Relaxed structures from a DFT study of interstitial Zn in SiO2 (P3221)

They can include metastable forms and reference structures, such as a clean host or a free molecule. Learned potentials proposed many of the starting structures, and made any amorphous part.

A periodic cell (O108Si54Zn, charge -2), relaxed in r2SCAN:
163
Lattice="7.3794 -4.2605 -10.8317 0 8.521 -10.8317 7.3794 4.2605 10.8317" pbc="T T T"
O 5.868 5.078 -19.088
O 8.788 5.291 -17.3
O 5.725 3.647 -16.869
Si 6.22 2.259 -16.21
O 7.661 2.471 -15.53
O 7.647 6.006 -15.056
Si 8.692 1.955 -14.402
Si 6.188 6.25 -14.424
Si 11.13 6.255 -14.421
O 8.202 0.569 -13.751
O 5.637 4.875 -13.789
O 10.603 4.876 -13.776
O 6.275 7.357 -13.25
O 11.229 7.38 -13.26
O 8.76 3.087 -13.243
Si 7.227 -0.062 -12.607
Si 9.676 4.25 -12.614
Si 4.709 4.288 -12.598
O 6.288 1.148 -12.045
O 3.795 5.438 -11.959
O 8.735 5.403 -11.99
O 13.238 7.708 -11.582
O 5.675 3.646 -11.471
O 8.198 7.927 -11.519
O 3.213 7.962 -11.537
O 8.03 -0.727 -11.416
O 10.593 3.648 -11.427
Si 6.209 2.245 -10.87
Si 8.532 -2.206 -10.774
Si 11.139 2.259 -10.812
Si 8.682 6.541 -10.843
Si 3.676 6.594 -10.812
O 7.663 2.496 -10.221
O 5.184 6.834 -10.227
O 10.14 6.753 -10.19
Zn 0.493 8.52 -9.927
O 12.63 5.942 -9.784
O 5.198 1.741 -9.711
O 10.113 1.723 -9.682
O 7.643 6.077 -9.698
O 2.72 6.146 -9.622
O 7.791 -1.748 -9.152
Si 6.17 6.306 -9.071
Si 11.231 6.283 -9.089
Si 1.152 6.465 -9.074
Si 3.756 2 -9.041
Si 8.662 2.033 -9.039
Si 6.256 -1.955 -8.819
O 5.642 4.915 -8.449
O 10.745 4.935 -8.355
O 8.097 0.763 -8.261
O 3.216 9.076 -8.307
O 8.2 9.11 -8.334
O 8.782 3.244 -7.973
O 11.388 7.471 -8.007
O 6.273 7.386 -7.87
O 3.881 3.075 -7.843
O 5.968 -0.872 -7.641
O 1.618 7.062 -7.473
Si 4.75 4.299 -7.25
Si 9.743 4.311 -7.264
Si 7.205 8.512 -7.202
Si 12.254 8.587 -7.23
Si 7.174 0.084 -7.13
Si 2.38 8.401 -7.087
O 8.834 5.486 -6.654
O 11.16 1.133 -6.631
O 3.772 5.391 -6.6
O 6.28 9.68 -6.595
O 11.231 9.661 -6.587
O 13.617 5.37 -6.503
O 6.378 1.276 -6.411
O 8.13 -0.684 -6.074
O 3.22 -0.617 -6.073
O 10.592 3.628 -6.071
O 0.825 3.689 -6.102
O 5.757 3.784 -6.088
O 8.08 7.886 -5.99
O 3.442 7.979 -5.913
Si 11.114 2.233 -5.452
Si 1.308 2.301 -5.451
Si 3.749 -1.995 -5.427
Si 8.665 -2.045 -5.396
Si 3.777 6.486 -5.41
Si 8.688 6.506 -5.418
Si 6.272 2.454 -5.346
O 5.193 -1.756 -4.754
O 2.761 2.499 -4.779
O 12.562 2.453 -4.798
O 5.281 6.53 -4.836
O 10.102 -1.737 -4.719
O 7.72 2.719 -4.686
O 10.12 6.789 -4.741
O 10.105 1.716 -4.295
O 7.732 5.824 -4.309
O 5.195 10.279 -4.264
O 10.103 10.257 -4.296
O 5.273 1.979 -4.189
O 2.768 6.014 -4.235
O 12.573 6.07 -4.21
Si 6.273 6.07 -3.667
Si 3.773 2.028 -3.607
Si 8.685 2.014 -3.598
Si 13.596 1.997 -3.639
Si 11.118 6.286 -3.57
Si 8.665 10.561 -3.62
O 3.439 0.536 -3.1
O 8.071 0.635 -3.03
O 13.106 0.606 -2.98
O 8.125 9.197 -2.95
O 5.765 4.735 -2.927
O 10.598 4.891 -2.95
O 6.354 7.251 -2.602
O 13.618 3.143 -2.511
O 8.787 11.742 -2.543
O 8.855 3.023 -2.355
O 3.775 3.128 -2.421
O 11.149 7.392 -2.394
Si 2.378 0.114 -1.927
Si 7.166 8.438 -1.891
Si 12.251 -0.064 -1.785
Si 7.2 0.005 -1.815
Si 4.753 4.219 -1.769
Si 9.752 4.212 -1.751
O 1.617 1.453 -1.543
O 5.967 9.403 -1.381
O 3.885 5.444 -1.178
O 6.271 1.132 -1.144
O 8.781 5.278 -1.052
O 11.385 1.059 -1.018
O 8.089 7.757 -0.761
O 10.751 3.597 -0.651
O 5.64 3.602 -0.567
Si 6.253 10.478 -0.196
Si 8.66 6.487 0.015
Si 6.169 2.212 0.057
Si 11.232 2.241 0.072
O 7.788 10.271 0.135
O 2.722 2.368 0.606
O 7.644 2.441 0.68
O 5.2 6.779 0.692
O 10.111 6.797 0.659
O 12.632 2.571 0.769
O 5.186 1.682 1.214
O 10.14 1.766 1.17
O 7.664 6.021 1.198
Si 3.678 1.922 1.798
Si 8.682 1.977 1.825
Si 6.211 6.27 1.849
O 5.681 4.867 2.446
O 10.59 4.871 2.405
O 8.024 9.246 2.396
O 3.796 3.081 2.943
O 8.734 3.114 2.972
O 6.29 7.365 3.028
Si 4.715 4.231 3.576
Si 9.675 4.268 3.594
Si 7.225 8.578 3.589
O 8.757 5.431 4.222
O 5.643 3.644 4.767
Si 6.191 2.27 5.406
O 7.65 2.515 6.039
O 7.652 6.046 6.504

A periodic cell (O108Si54Zn, charge -1, atomic moments summing to 0.6 μB), relaxed in r2SCAN:
163
Lattice="7.3794 -4.2605 -10.8317 0 8.521 -10.8317 7.3794 4.2605 10.8317" pbc="T T T"
O 5.823 5.05 -19.149
O 8.778 5.341 -17.362
O 5.734 3.674 -16.895
Si 6.239 2.284 -16.245
O 7.684 2.521 -15.577
O 7.66 6.007 -15.082
Si 8.688 1.989 -14.431
Si 11.132 6.244 -14.433
Si 6.206 6.251 -14.44
O 8.16 0.599 -13.82
O 5.675 4.865 -13.813
O 10.604 4.862 -13.791
O 6.292 7.356 -13.265
O 11.226 7.359 -13.263
O 8.745 3.094 -13.249
Si 7.249 -0.034 -12.635
Si 9.676 4.247 -12.62
Si 4.741 4.269 -12.633
O 6.299 1.131 -12.02
O 3.824 5.428 -12.001
O 8.747 5.406 -11.993
O 8.165 -0.653 -11.487
O 5.687 3.635 -11.488
O 13.19 7.746 -11.535
O 3.246 7.945 -11.532
O 8.192 7.922 -11.508
O 10.603 3.638 -11.444
Si 6.22 2.247 -10.858
Si 8.639 -2.09 -10.803
Si 11.138 2.248 -10.821
Si 8.686 6.538 -10.841
Si 3.741 6.567 -10.846
O 7.676 2.499 -10.213
O 5.226 6.807 -10.238
O 10.141 6.767 -10.188
Zn 0.67 8.526 -9.929
O 10.124 1.722 -9.675
O 5.211 1.757 -9.691
O 12.597 5.948 -9.728
O 2.778 6.087 -9.657
O 7.671 6.057 -9.681
O 7.719 -1.835 -9.346
Si 6.199 6.292 -9.06
Si 11.181 6.283 -9.051
Si 1.265 6.356 -9.052
Si 3.762 2.014 -9.028
Si 8.669 2.009 -9.036
Si 6.2 -1.989 -8.889
O 5.662 4.909 -8.43
O 8.177 9.124 -8.358
O 8.101 0.699 -8.311
O 10.682 4.929 -8.342
O 3.246 9.093 -8.33
O 11.336 7.467 -7.967
O 8.777 3.177 -7.924
O 6.27 7.389 -7.874
O 3.863 3.107 -7.842
O 6.023 -0.922 -7.687
O 1.576 7.128 -7.553
Si 4.754 4.306 -7.235
Si 9.714 4.279 -7.232
Si 7.208 8.516 -7.212
Si 12.225 8.596 -7.238
Si 7.172 0.084 -7.147
Si 2.377 8.449 -7.119
O 11.178 1.132 -6.585
O 3.797 5.429 -6.597
O 8.772 5.432 -6.622
O 13.669 5.418 -6.565
O 6.286 9.679 -6.589
O 11.232 9.692 -6.594
O 6.338 1.275 -6.476
O 8.127 -0.655 -6.072
O 3.213 -0.602 -6.055
O 10.609 3.631 -6.052
O 5.732 3.771 -6.058
O 0.786 3.664 -6.045
O 8.104 7.882 -6.02
O 3.393 7.991 -5.936
Si 3.752 -1.982 -5.418
Si 8.671 -2.024 -5.413
Si 11.137 2.245 -5.415
Si 1.308 2.271 -5.434
Si 6.268 2.423 -5.363
Si 3.789 6.519 -5.404
Si 8.685 6.501 -5.421
O 5.202 -1.744 -4.758
O 2.78 2.473 -4.805
O 12.597 2.464 -4.776
O 5.282 6.63 -4.809
O 10.139 6.773 -4.782
O 10.116 -1.747 -4.744
O 7.738 2.652 -4.742
O 7.731 5.888 -4.272
O 12.596 6.059 -4.254
O 5.203 10.269 -4.262
O 10.12 10.261 -4.276
O 10.142 1.747 -4.239
O 5.29 1.933 -4.187
O 2.778 6.042 -4.234
Si 3.784 2.012 -3.623
Si 8.688 2.024 -3.598
Si 13.618 1.978 -3.617
Si 6.263 6.116 -3.646
Si 11.137 6.274 -3.61
Si 8.674 10.542 -3.609
O 3.399 0.54 -3.089
O 8.099 0.641 -3.012
O 13.113 0.587 -2.967
O 5.714 4.76 -2.975
O 10.615 4.883 -2.977
O 8.131 9.176 -2.942
O 13.666 3.105 -2.465
O 6.342 7.246 -2.516
O 8.78 11.707 -2.502
O 3.766 3.112 -2.438
O 8.781 3.085 -2.39
O 11.177 7.384 -2.437
Si 2.38 0.076 -1.909
Si 7.177 8.444 -1.86
Si 12.218 -0.062 -1.79
Si 7.212 0.003 -1.816
Si 4.741 4.218 -1.797
Si 9.716 4.249 -1.791
O 1.578 1.392 -1.469
O 6.028 9.456 -1.333
O 3.858 5.421 -1.181
O 6.273 1.124 -1.148
O 11.335 1.077 -1.071
O 8.779 5.366 -1.12
O 10.676 3.612 -0.666
O 8.102 7.84 -0.688
O 5.653 3.604 -0.611
Si 6.199 10.527 -0.134
Si 6.194 2.229 0.03
Si 11.177 2.249 0.027
Si 8.671 6.516 0.013
O 7.721 10.387 0.32
O 2.775 2.438 0.633
O 7.663 2.476 0.655
O 12.589 2.579 0.71
O 5.208 6.763 0.67
O 10.124 6.796 0.658
O 5.222 1.716 1.21
O 10.132 1.751 1.154
O 7.674 6.011 1.181
Si 3.738 1.954 1.819
Si 8.678 1.986 1.81
Si 6.221 6.27 1.832
O 10.608 4.885 2.429
O 5.688 4.883 2.464
O 8.164 9.177 2.452
O 3.826 3.089 2.979
O 8.749 3.113 2.965
O 6.305 7.389 2.991
Si 4.743 4.249 3.61
Si 9.675 4.273 3.597
Si 7.252 8.557 3.604
O 8.737 5.425 4.217
O 5.68 3.652 4.787
Si 6.206 2.266 5.416
O 7.663 2.502 6.056
O 7.685 6.004 6.548

A periodic cell (O108Si54Zn, charge +1, atomic moments summing to 0.7 μB), relaxed in r2SCAN:
163
Lattice="7.3794 -4.2605 -10.8317 0 8.521 -10.8317 7.3794 4.2605 10.8317" pbc="T T T"
O 8.801 5.474 -17.427
O 5.708 3.66 -16.868
Si 6.226 2.253 -16.275
O 7.688 2.472 -15.634
O 7.697 6.087 -15.061
Si 8.697 1.98 -14.47
Si 11.176 6.248 -14.432
Si 6.252 6.339 -14.388
O 8.179 0.597 -13.822
O 10.66 4.846 -13.823
O 5.7 4.992 -13.709
O 8.76 3.105 -13.31
O 11.245 7.337 -13.238
O 6.361 7.504 -13.224
Si 7.255 -0.03 -12.653
Si 9.714 4.231 -12.664
Si 4.792 4.185 -12.648
O 6.316 1.093 -11.986
O 8.791 5.39 -12.026
O 3.732 5.168 -11.932
O 3.01 7.613 -11.609
O 8.214 -0.642 -11.503
O 5.764 3.593 -11.51
O 10.63 3.617 -11.485
O 8.358 7.92 -11.526
O 13.153 7.907 -11.496
Si 8.748 6.501 -10.862
Si 6.276 2.222 -10.834
Si 3.636 6.311 -10.833
O 5.121 6.754 -10.304
O 7.741 2.47 -10.211
O 10.172 6.729 -10.169
O 7.624 6.065 -9.788
O 10.197 1.727 -9.666
O 5.268 1.764 -9.657
O 7.739 -2.459 -9.61
O 2.755 5.934 -9.566
O 12.649 6.067 -9.645
Si 6.178 6.276 -9.121
Si 6.261 -2.238 -8.995
Si 3.799 2.001 -9.037
Si 8.735 1.978 -9.034
Si 1.285 6.257 -8.973
Si 11.189 6.284 -9
O 8.188 0.606 -8.39
O 5.677 4.906 -8.441
O 10.67 4.896 -8.378
O 3.312 9.161 -8.409
O 8.143 9.184 -8.442
O 13.105 9.157 -8.373
O 6.242 7.437 -8.009
O 3.845 3.12 -7.872
O 8.807 3.108 -7.88
O 1.385 7.434 -7.875
O 11.217 7.427 -7.854
O 6.313 -1.138 -7.811
Si 7.188 8.539 -7.302
Si 7.252 0.026 -7.207
Si 4.765 4.285 -7.247
Si 9.715 4.274 -7.238
Si 2.34 8.571 -7.237
Si 12.164 8.56 -7.2
O 6.209 9.656 -6.671
O 6.316 1.187 -6.594
O 11.257 1.204 -6.639
O 3.837 5.443 -6.62
O 8.734 5.396 -6.623
O 13.636 5.418 -6.627
O 11.268 9.731 -6.538
O 5.69 3.675 -6.066
O 10.669 3.702 -6.069
O 3.249 7.94 -6.064
O 8.111 7.89 -6.143
O 8.191 -0.557 -6.025
O 3.307 -0.528 -5.999
O 0.732 3.653 -6.004
Si 11.207 2.313 -5.462
Si 8.671 6.53 -5.472
Si 8.716 -1.95 -5.403
Si 3.795 -1.933 -5.373
Si 1.303 2.273 -5.4
Si 6.219 2.291 -5.421
Si 3.773 6.548 -5.44
O 7.676 2.546 -4.771
O 12.67 2.514 -4.818
O 5.237 6.796 -4.813
O 10.139 6.758 -4.836
O 5.229 -1.665 -4.684
O 10.166 -1.735 -4.739
O 2.756 2.527 -4.741
O 5.214 1.742 -4.262
O 10.196 1.83 -4.303
O 2.781 6.021 -4.279
O 7.69 6.046 -4.283
O 12.605 5.96 -4.306
O 5.247 10.283 -4.273
O 10.149 10.34 -4.224
Si 8.742 2.05 -3.668
Si 11.144 6.216 -3.687
Si 8.632 10.496 -3.703
Si 3.758 1.986 -3.605
Si 13.621 1.977 -3.626
Si 6.227 6.273 -3.649
O 8.293 0.614 -3.072
O 5.679 4.876 -3.05
O 13.052 0.602 -3.011
O 10.612 4.846 -3.027
O 8.139 9.129 -3.014
O 3.188 0.597 -2.945
O 8.532 11.688 -2.602
O 11.276 7.327 -2.528
O 3.891 3.062 -2.405
O 8.774 3.096 -2.436
O 13.697 3.081 -2.45
O 6.291 7.356 -2.449
Si 2.126 -0.055 -1.888
Si 12.174 -0.013 -1.802
Si 7.461 0.051 -1.838
Si 4.8 4.273 -1.842
Si 9.721 4.251 -1.819
Si 7.233 8.506 -1.822
O 3.85 5.386 -1.18
O 8.799 5.399 -1.173
O 6.31 9.647 -1.152
O 1.32 1.085 -1.113
O 11.257 1.13 -1.132
O 6.626 1.262 -1.101
Zn 4.733 0.336 -0.79
O 10.674 3.642 -0.665
O 5.812 3.732 -0.69
O 8.204 7.905 -0.679
Si 1.327 2.253 0.014
Si 11.206 2.275 0.008
Si 6.401 2.443 0.043
Si 3.797 6.506 -0.012
Si 8.726 6.528 -0.02
Si 6.263 10.782 -0.002
O 2.823 2.47 0.589
O 5.264 6.754 0.608
O 10.188 6.766 0.619
O 7.731 11.003 0.634
O 12.663 2.529 0.651
O 7.808 2.713 0.734
O 5.321 1.857 1.13
O 10.211 1.788 1.192
O 7.729 6.044 1.151
Si 3.821 2.036 1.785
Si 6.261 6.256 1.779
Si 8.773 2.049 1.862
O 5.753 4.853 2.399
O 10.648 4.877 2.435
O 8.15 9.14 2.494
O 3.845 3.158 2.933
O 6.3 7.348 2.969
O 8.846 3.09 3.085
Si 4.795 4.294 3.576
Si 9.747 4.3 3.646
Si 7.199 8.508 3.631
O 8.792 5.455 4.236
O 5.694 3.653 4.752
Si 6.197 2.241 5.342
O 7.7 2.403 5.892
O 7.712 5.968 6.595

A periodic cell (O48Si24Zn, charge +2), relaxed in r2SCAN:
73
Lattice="-4.9196 -8.521 0 -9.8392 0 0 0 0 -10.8317" pbc="T T T"
Si -3.631 -6.214 -10.813
O -7.074 -5.948 -10.175
O -4.689 -1.895 -10.155
O -9.552 -1.797 -10.195
O -12.057 -5.823 -10.116
Zn -9.96 -8.515 -9.94
O -4.629 -6.728 -9.662
O -9.605 -6.619 -9.695
O -7.139 -2.705 -9.747
O -2.16 -2.579 -9.69
Si -6.08 -6.496 -9.007
Si -11.076 -6.289 -8.955
Si -3.572 -2.381 -8.986
Si -8.55 -2.312 -9.046
O -11.406 -7.841 -8.489
O -6.642 -7.889 -8.426
O -4.085 -3.716 -8.298
O -9.092 -3.639 -8.327
O -8.328 -1.123 -7.985
O -3.622 -1.058 -8.033
O -6.025 -5.407 -7.824
O -10.98 -5.307 -7.727
Si -12.378 -8.499 -7.283
Si -7.588 -8.478 -7.256
Si -5.081 -4.297 -7.139
Si -9.989 -4.179 -7.098
O -13.304 -7.327 -6.702
O -8.567 -7.334 -6.677
O -5.98 -3.091 -6.575
O -10.896 -3.009 -6.495
O -6.502 -0.567 -6.141
O -1.786 -0.574 -6.066
O -4.181 -4.929 -5.964
O -9.063 -4.848 -5.974
Si -13.458 -6.338 -5.414
Si -8.552 -6.28 -5.434
Si -6.043 -1.949 -5.431
Si -1.163 -1.879 -5.343
O -7.056 -6.126 -4.862
O -4.59 -1.715 -4.779
O -12.016 -6.13 -4.733
O -9.549 -1.563 -4.713
O -4.635 -6.963 -4.315
O -7.092 -2.397 -4.295
O -9.512 -6.811 -4.249
O -2.132 -2.394 -4.163
Si -6.086 -6.641 -3.683
Si -10.966 -6.575 -3.597
Si -8.534 -2.189 -3.613
Si -3.629 -2.244 -3.592
O -4.136 -3.678 -3.052
O -9.097 -3.6 -3.066
O -6.713 -7.943 -2.956
O -11.422 -7.957 -2.885
O -5.975 -5.509 -2.534
O -10.903 -5.432 -2.455
O -8.384 -1.2 -2.325
O -3.649 -1.19 -2.348
Si -5.064 -4.343 -1.929
Si -10 -4.228 -1.892
Si -2.672 -0.046 -1.768
Si -7.461 -0.026 -1.745
O -6.051 -3.211 -1.299
O -10.942 -3.117 -1.206
O -8.552 -7.475 -0.979
O -13.252 -7.402 -1.045
O -4.173 -4.886 -0.698
O -9.004 -4.812 -0.733
O -1.722 -0.636 -0.602
O -6.489 -0.679 -0.536
Si -6.156 -2.232 -0.07
Si -8.491 -6.142 -0.038
Si -11.001 -2.03 -0.021

A periodic cell (O48Si24Zn, charge +2), relaxed in r2SCAN:
73
Lattice="-4.9196 -8.521 0 -9.8392 0 0 0 0 -10.8317" pbc="T T T"
Si -3.665 -6.301 -10.822
Si -6.169 -2.093 -10.793
Si -1.201 -1.975 -10.803
Si -8.582 -6.132 -10.727
O -12.014 -6.116 -10.238
O -7.097 -5.943 -10.156
O -4.724 -1.851 -10.124
O -9.643 -1.7 -10.084
O -2.261 -2.661 -9.84
O -7.218 -2.616 -9.686
O -4.665 -6.758 -9.648
O -9.553 -6.727 -9.6
Si -11.056 -6.586 -9.021
Si -6.122 -6.533 -8.999
Si -3.662 -2.412 -9.045
Si -8.625 -2.31 -8.961
O -6.687 -7.948 -8.464
O -11.551 -8.007 -8.445
O -4.121 -3.816 -8.406
O -9.251 -3.664 -8.354
O -3.47 -1.323 -7.869
O -11.059 -5.497 -7.821
O -6.056 -5.488 -7.772
O -8.461 -1.246 -7.759
Si -2.599 -0.112 -7.262
Si -10.086 -4.388 -7.177
Si -5.072 -4.345 -7.204
Si -7.518 -0.051 -7.221
O -13.359 -7.411 -6.588
O -5.939 -3.102 -6.642
O -8.48 -7.569 -6.526
O -11.01 -3.315 -6.371
O -1.551 -0.701 -6.155
O -9.058 -5.022 -6.105
O -4.194 -4.934 -5.978
O -6.536 -0.601 -6.05
Si -5.936 -1.98 -5.497
Si -8.55 -6.392 -5.427
Si -13.448 -6.323 -5.406
Si -10.945 -2.044 -5.419
O -4.459 -1.767 -4.87
O -7.087 -6.148 -4.78
O -12.009 -6.044 -4.736
O -9.476 -1.849 -4.711
O -6.871 -2.505 -4.26
O -4.606 -6.916 -4.249
O -9.536 -6.811 -4.211
O -2.01 -2.196 -4.018
Si -8.325 -2.374 -3.67
Si -10.985 -6.499 -3.58
Si -6.041 -6.533 -3.638
Si -3.613 -2.16 -3.566
O -6.567 -7.931 -2.864
O -11.512 -7.849 -2.861
O -8.85 -3.706 -2.946
O -4.066 -3.551 -2.915
Zn -10.495 -1.149 -2.698
O -5.949 -5.381 -2.532
O -10.883 -5.302 -2.478
O -8.488 -1.146 -2.537
O -3.689 -0.994 -2.437
Si -12.462 -8.513 -1.758
Si -9.907 -4.214 -1.821
Si -5.044 -4.25 -1.814
Si -7.71 -8.394 -1.726
O -10.736 -2.836 -1.376
O -6.044 -3.161 -1.174
O -13.515 -7.466 -1.143
O -8.538 -7.187 -1.145
O -4.126 -4.913 -0.67
O -1.764 -0.604 -0.678
O -6.689 -0.707 -0.614
O -9.156 -4.748 -0.51

A periodic cell (O48Si24Zn), relaxed in r2SCAN:
73
Lattice="-4.9196 -8.521 0 -9.8392 0 0 0 0 -10.8317" pbc="T T T"
Si -8.477 -6.299 -10.811
Si -6.135 -1.88 -10.674
O -11.988 -6.124 -10.336
O -9.53 -1.717 -10.177
O -4.632 -1.597 -10.172
O -7.073 -6.065 -10.067
O -9.518 -6.958 -9.771
O -2.178 -2.428 -9.787
O -4.601 -6.813 -9.688
O -7.083 -2.293 -9.441
Si -10.978 -6.631 -9.178
Si -3.608 -2.205 -9.08
Si -6.011 -6.555 -8.95
Si -8.599 -2.136 -8.924
O -11.499 -8.009 -8.527
O -4.161 -3.607 -8.522
O -6.488 -7.936 -8.257
O -9.088 -3.536 -8.303
O -10.862 -5.467 -8.069
O -5.91 -5.417 -7.815
O -3.477 -1.171 -7.846
O -8.641 -0.973 -7.792
Si -12.473 -8.389 -7.293
Si -10.046 -4.338 -7.287
Si -4.987 -4.208 -7.262
Si -2.546 -0.063 -7.148
O -13.178 -7.002 -6.852
O -5.953 -3.057 -6.651
O -11.082 -3.296 -6.616
O -8.378 -7.447 -6.479
O -9.154 -4.97 -6.107
O -3.976 -4.718 -6.131
O -6.657 -0.56 -6.124
O -1.674 -0.793 -5.978
Si -6.123 -1.949 -5.497
Si -8.562 -6.278 -5.383
Si -3.589 -6.155 -5.416
Si -1.326 -2.268 -5.393
Zn -14.196 -8.471 -4.797
O -4.72 -1.657 -4.761
O -11.949 -5.992 -4.747
O -7.152 -5.862 -4.733
O -9.727 -2.12 -4.634
O -7.156 -2.531 -4.386
O -2.38 -2.727 -4.284
O -9.534 -6.805 -4.209
O -4.632 -5.979 -4.115
Si -10.997 -6.546 -3.578
Si -6.111 -6.211 -3.556
Si -8.528 -2.453 -3.567
Si -3.742 -2.197 -3.599
O -11.541 -7.936 -2.955
O -6.414 -7.734 -3.042
O -8.895 -3.834 -2.853
O -4.39 -3.403 -2.781
O -3.414 -0.978 -2.603
O -8.461 -1.251 -2.472
O -10.895 -5.457 -2.38
O -6.257 -5.234 -2.281
Si -7.381 -8.407 -1.919
Si -7.593 -0.033 -1.823
Si -9.949 -4.331 -1.724
Si -5.225 -4.169 -1.646
O -13.505 -7.415 -1.25
O -8.306 -7.272 -1.254
O -10.843 -3.089 -1.212
O -6.149 -3.112 -0.873
O -1.565 -0.571 -0.763
O -4.189 -4.899 -0.646
O -6.688 -0.573 -0.604
O -9.095 -4.895 -0.479
Si -3.654 -6.305 -0.063
Si -10.951 -1.952 -0.068

A periodic cell (O108Si54Zn), relaxed in r2SCAN:
163
Lattice="7.3794 -4.2605 -10.8317 0 8.521 -10.8317 7.3794 4.2605 10.8317" pbc="T T T"
O 8.764 5.443 -17.437
O 5.66 3.647 -16.873
Si 6.195 2.264 -16.243
O 7.665 2.507 -15.624
O 7.65 6.026 -15.114
Si 8.657 2.008 -14.452
Si 6.196 6.256 -14.453
Si 11.139 6.263 -14.459
O 8.142 0.623 -13.805
O 5.668 4.873 -13.82
O 10.589 4.88 -13.842
O 8.722 3.127 -13.287
O 6.285 7.362 -13.272
O 11.241 7.356 -13.269
Si 7.19 0.006 -12.653
Si 4.734 4.253 -12.652
Si 9.665 4.276 -12.661
O 6.257 1.15 -12.009
O 3.802 5.4 -12.005
O 8.739 5.434 -12.028
O 8.108 -0.627 -11.482
O 5.679 3.656 -11.483
O 10.599 3.671 -11.491
O 3.228 7.889 -11.454
O 13.114 8.051 -11.491
O 8.092 7.883 -11.376
Si 8.651 -1.992 -10.821
Si 6.205 2.273 -10.848
Si 3.763 6.501 -10.821
Si 8.679 6.492 -10.807
Si 13.657 6.689 -10.822
O 7.671 2.503 -10.224
O 5.23 6.692 -10.181
O 10.155 6.74 -10.21
O 5.21 1.777 -9.674
O 10.137 1.753 -9.73
O 7.689 5.936 -9.662
O 7.69 -2.497 -9.629
O 2.77 6.005 -9.643
O 12.687 6.214 -9.632
Si 8.695 2.036 -9.066
Si 6.206 -2.29 -9.04
Si 3.746 2.004 -9.04
Si 6.243 6.216 -9.006
Si 1.303 6.303 -9.042
Si 11.19 6.294 -9.048
O 10.821 4.812 -8.513
O 8.099 9.152 -8.479
O 8.169 0.666 -8.387
O 13.059 9.126 -8.378
O 3.241 9.153 -8.43
O 5.741 4.837 -8.322
O 6.279 -1.149 -7.901
O 3.818 3.113 -7.858
O 8.79 3.205 -7.95
O 1.368 7.397 -7.859
O 6.294 7.362 -7.875
O 11.171 7.39 -7.863
Si 9.768 4.366 -7.366
Si 7.228 -0.018 -7.273
Si 7.252 8.513 -7.254
Si 2.309 8.552 -7.25
Si 4.767 4.232 -7.189
Si 12.107 8.522 -7.212
O 8.983 5.703 -6.937
O 6.233 1.088 -6.649
O 11.212 1.177 -6.649
O 13.63 5.412 -6.584
O 6.305 9.665 -6.615
O 11.195 9.692 -6.583
O 3.871 5.394 -6.535
O 3.192 -0.598 -6.051
O 8.141 -0.598 -6.073
O 0.789 3.685 -6.12
O 10.581 3.685 -6.126
O 3.23 7.918 -6.09
O 8.237 7.925 -6.148
O 5.672 3.544 -6.004
Si 1.268 2.29 -5.47
Si 11.116 2.302 -5.496
Si 3.726 -1.981 -5.411
Si 8.672 -1.98 -5.424
Si 6.1 2.094 -5.423
Si 8.672 6.492 -5.44
Si 3.746 6.553 -5.413
Zn 7.97 4.307 -4.866
O 5.185 -1.734 -4.765
O 10.119 -1.72 -4.765
O 2.713 2.51 -4.792
O 12.548 2.559 -4.812
O 10.17 6.744 -4.817
O 5.173 6.867 -4.753
O 7.549 2.282 -4.666
O 10.097 1.748 -4.355
O 5.101 1.579 -4.296
O 2.735 6.036 -4.265
O 5.202 10.277 -4.296
O 12.611 6.009 -4.223
O 10.11 10.295 -4.242
O 7.685 6.733 -4.061
Si 13.556 2.036 -3.662
Si 8.713 1.862 -3.562
Si 3.702 2.014 -3.621
Si 11.126 6.252 -3.631
Si 8.644 10.542 -3.612
Si 6.189 6.545 -3.546
O 13.024 0.646 -3.047
O 10.612 4.858 -2.982
O 5.831 5.045 -2.989
O 8.276 0.483 -2.891
O 3.173 0.698 -2.883
O 8.091 9.202 -2.931
O 3.932 3.229 -2.592
O 8.765 3.065 -2.476
O 13.632 3.131 -2.477
O 8.722 11.665 -2.451
O 11.187 7.357 -2.446
O 6.04 7.574 -2.308
Si 4.847 4.356 -1.891
Si 2.261 -0.002 -1.756
Si 7.227 -0.047 -1.763
Si 12.137 0.036 -1.844
Si 9.683 4.249 -1.818
Si 7.158 8.609 -1.76
O 6.326 1.178 -1.227
O 11.161 1.166 -1.227
O 8.732 5.385 -1.183
O 3.874 5.456 -1.228
O 1.3 1.116 -1.114
O 6.306 9.804 -1.111
O 5.745 3.682 -0.73
O 8.113 7.9 -0.663
O 10.613 3.647 -0.646
Si 6.241 2.303 -0.062
Si 11.133 2.253 -0.025
Si 8.664 6.524 -0.031
Si 3.772 6.551 -0.041
O 2.75 2.522 0.6
O 7.697 2.549 0.583
O 12.605 2.455 0.6
O 5.219 6.785 0.626
O 10.124 6.765 0.622
O 7.759 11.163 0.605
O 5.218 1.807 1.088
O 10.136 1.757 1.142
O 7.676 6.023 1.145
Si 3.763 2.017 1.755
Si 8.667 2.009 1.764
Si 6.217 6.267 1.783
O 5.7 4.872 2.403
O 10.612 4.878 2.433
O 8.077 9.194 2.383
O 3.819 3.126 2.929
O 8.737 3.115 2.941
O 6.279 7.373 2.96
Si 4.76 4.268 3.569
Si 9.659 4.265 3.59
Si 7.191 8.552 3.573
O 8.721 5.427 4.202
O 5.676 3.644 4.743
Si 6.216 2.259 5.378
O 7.66 2.531 6.043
O 7.628 6.062 6.514
